Relaxed structures: Li2MnV3O8

The crystal structure of Li2MnV3O8 at 2 GPa was changed from R3m to R3 or R-3m. The composition was held, and the atoms and the lattice relaxed at 2 GPa within each structure's symmetry.

Li2MnV3O8 (R-3m), at 2 GPa, spin-polarized, relaxed in PBE (Quantum ESPRESSO):
{"group": "R-3m", "cell": {"a": 5.763, "c": 14.546}, "sites": [["Li", "6c", 0, 0, 0.1271], ["Mn", "3b", 0, 0, 0.5], ["O", "6c", 0, 0, 0.2606], ["O", "18h", 0.0305, 0.5152, 0.253], ["V", "9e", 0, 0.5, 0]]}
